Relaxed structures: TaPt2Se6

In TaPt2Se6, one Ta atom in 4 was replaced by V, Nb or Bi. All runs used one cell of 36 atoms, in which the atoms and the lattice relaxed.

TaPt2Se6 (P-3m1), relaxed in r2SCAN+D3(BJ):
{"group": "P-3m1", "cell": {"a": 3.642, "c": 17.28}, "sites": [["Pt", "2c", 0, 0, 0.3398], ["Se", "2d", "1/3", "2/3", 0.0906], ["Se", "2d", "1/3", "2/3", 0.4174], ["Se", "2d", "1/3", "2/3", 0.7382], ["Ta", "1a", 0, 0, 0]]}

TaPt2Se6 (P-3m1), relaxed in rVV10:
{"group": "P-3m1", "cell": {"a": 3.723, "c": 17.088}, "sites": [["Pt", "2c", 0, 0, 0.3412], ["Se", "2d", "1/3", "2/3", 0.0927], ["Se", "2d", "1/3", "2/3", 0.4211], ["Se", "2d", "1/3", "2/3", 0.7392], ["Ta", "1a", 0, 0, 0]]}

V substituting for Ta in TaPt2Se6 (P-3m1), 1 in 4, spin-polarized, relaxed in r2SCAN+D3(BJ):
{"group": "P-3m1", "cell": {"a": 7.321, "c": 17.018}, "sites": [["Pt", "2c", 0, 0, 0.3401], ["Pt", "6i", 0.0001, 0.5, 0.6598], ["Se", "2d", "1/3", "2/3", 0.0916], ["Se", "2d", "1/3", "2/3", 0.4184], ["Se", "2d", "1/3", "2/3", 0.7384], ["Se", "6i", 0.1666, 0.3332, 0.5817], ["Se", "6i", 0.1667, 0.3334, 0.2616], ["Se", "6i", 0.1677, 0.3353, 0.911], ["Ta", "3e", 0, 0.5, 0], ["V", "1a", 0, 0, 0]]}

V substituting for Ta in TaPt2Se6 (P-3m1), 1 in 4, spin-polarized, relaxed in rVV10:
{"group": "P-3m1", "cell": {"a": 7.477, "c": 16.859}, "sites": [["Pt", "2c", 0, 0, 0.3408], ["Pt", "6i", 0.0001, 0.5001, 0.6592], ["Se", "2d", "1/3", "2/3", 0.0936], ["Se", "2d", "1/3", "2/3", 0.4213], ["Se", "2d", "1/3", "2/3", 0.7404], ["Se", "6i", 0.1666, 0.3332, 0.9092], ["Se", "6i", 0.1666, 0.3333, 0.5788], ["Se", "6i", 0.1667, 0.3333, 0.2598], ["Ta", "3e", 0, 0.5, 0], ["V", "1a", 0, 0, 0]]}

Nb substituting for Ta in TaPt2Se6 (P-3m1), 1 in 4, relaxed in r2SCAN+D3(BJ):
{"group": "P-3m1", "cell": {"a": 7.288, "c": 17.254}, "sites": [["Nb", "1a", 0, 0, 0], ["Pt", "2c", 0, 0, 0.34], ["Pt", "6i", 0, 0.5, 0.34], ["Se", "2d", "1/3", "2/3", 0.0907], ["Se", "2d", "1/3", "2/3", 0.4177], ["Se", "2d", "1/3", "2/3", 0.738], ["Se", "6i", 0.1667, 0.3333, 0.262], ["Se", "6i", 0.1667, 0.3333, 0.5824], ["Se", "6i", 0.168, 0.336, 0.9091], ["Ta", "3e", 0, 0.5, 0]]}

Nb substituting for Ta in TaPt2Se6 (P-3m1), 1 in 4, relaxed in rVV10:
{"group": "P-3m1", "cell": {"a": 7.453, "c": 17.034}, "sites": [["Nb", "1a", 0, 0, 0], ["Pt", "2c", 0, 0, 0.3412], ["Pt", "6i", 0, 0.5, 0.3412], ["Se", "2d", "1/3", "2/3", 0.093], ["Se", "2d", "1/3", "2/3", 0.4214], ["Se", "2d", "1/3", "2/3", 0.7394], ["Se", "6i", 0.1666, 0.3333, 0.2606], ["Se", "6i", 0.1667, 0.3333, 0.5787], ["Se", "6i", 0.1679, 0.3359, 0.9069], ["Ta", "3e", 0, 0.5, 0]]}

Bi substituting for Ta in TaPt2Se6 (P-3m1), 1 in 4, relaxed in r2SCAN+D3(BJ):
{"group": "P-3m1", "cell": {"a": 7.429, "c": 16.835}, "sites": [["Bi", "1a", 0, 0, 0], ["Pt", "2c", 0, 0, 0.3427], ["Pt", "6i", 0.0003, 0.5001, 0.3429], ["Se", "2d", "1/3", "2/3", 0.0911], ["Se", "2d", "1/3", "2/3", 0.4201], ["Se", "2d", "1/3", "2/3", 0.7346], ["Se", "6i", 0.1666, 0.3331, 0.5801], ["Se", "6i", 0.1668, 0.3336, 0.265], ["Se", "6i", 0.1797, 0.3594, 0.9058], ["Ta", "3e", 0, 0.5, 0]]}

Bi substituting for Ta in TaPt2Se6 (P-3m1), 1 in 4, relaxed in rVV10:
{"group": "P-3m1", "cell": {"a": 7.597, "c": 16.686}, "sites": [["Bi", "1a", 0, 0, 0], ["Pt", "2c", 0, 0, 0.3429], ["Pt", "6i", 0.0004, 0.5002, 0.3431], ["Se", "2d", "1/3", "2/3", 0.0931], ["Se", "2d", "1/3", "2/3", 0.4227], ["Se", "2d", "1/3", "2/3", 0.7365], ["Se", "6i", 0.1665, 0.3331, 0.5776], ["Se", "6i", 0.1668, 0.3336, 0.263], ["Se", "6i", 0.1804, 0.3608, 0.9036], ["Ta", "3e", 0, 0.5, 0]]}
